Computed properties of RuTlF6 (R-3m)

The starting structure is a calculated one from the Open Quantum Materials Database.

The geometry is from PBEsol (GPAW, 600 eV cutoff) under symmetry constraints. Single-point runs followed with the hybrid HSE06 (VASP) and r2SCAN (VASP). Values from the machine-learned potential SevenNet-0 follow a separate relaxation.

Computing times, on virtual CPUs of a shared AMD EPYC server
Method | k-points | One run
PBEsol (GPAW) | 5×5×5 | 83 s on 2 CPUs
r2SCAN (VASP) | 5×5×5 | not given
HSE06 (VASP) | 3×3×3 | not given
SevenNet-0 | n/a | under 1 s on 1 CPU
PBEsol+DMFT (w2dynamics) | 8×8×8 | not given
One run is the wall time to compute the 8-atom cell from scratch, at fixed geometry with those k-points, plus any analysis of its bands, orbitals and charges, which differs between methods. Semilocal runs correct the energies, forces and stresses of HSE06 (VASP) for a coarse k-mesh, and a single run's time leaves them out. DMFT's k-points and times are for primitive cells, which can have fewer atoms, and one run covers its bands and all the iterations of its loop.

Spin-orbit coupling is left out of the properties listed below, though the crystal holds Tl. The HSE06 k-mesh is coarse, which can put its gap about 0.05 eV off. Bulk RuTlF6 was computed with parallel spins. At its relaxed geometry under PBEsol, one antiparallel start ends within 15 meV per magnetic atom, so the true order is left open.

Property | Method and value
Band gap (eV) | PBEsol gives 0.81, HSE06 gives 2.45, r2SCAN gives 1.48
Formation energy (eV/atom) | PBEsol gives −1.825, SevenNet-0 gives −1.805
Spin moment per atom (μB) | PBEsol gives 0.37, HSE06 gives 0.38, r2SCAN gives 0.38
Volume per atom (Å³) | PBEsol gives 15.98, SevenNet-0 gives 16.82
Bulk modulus (GPa) | PBEsol gives 18, SevenNet-0 gives 18
Harmonic-mean electron mass (m_e) | PBEsol gives 1.905, HSE06 gives 2.322, r2SCAN gives 2.371
Harmonic-mean hole mass (m_e) | r2SCAN gives 2.09

In PBEsol the valence edge is mainly Ru d and F p; the conduction edge is mainly Ru d and F p. Dynamical mean-field theory (PBEsol+DMFT in w2dynamics; U = 4.8 eV and J = 0.62 eV on Ru d; a static U of 12 eV on F p) describes the paramagnet at 600 K. Such results depend on U and J, and a gap is typically 0.6 eV off. The paramagnet is an insulator, whose states are 2% Ru d just below the gap and 84% just above. It has a gap of about 1.2 eV and unscreened d moments of up to 2.7 μB.

A sample of this composition has been made, with a cell that fits R-3 (quoted by Mazej et al., 2007).

At 0 K, PBEsol finds it unstable, with imaginary vibration at the zone centre (down to 28i cm⁻¹).

Trigonal, R-3m (No. 166, hexagonal axes), with a = 7.683 Å, c = 7.500 Å
F 18h (0.2202, 0.4404, 0.020)
Ru 3b (0, 0, 1/2)
Tl 3a (0, 0, 0)

Ru has 6 F at 1.87 Å.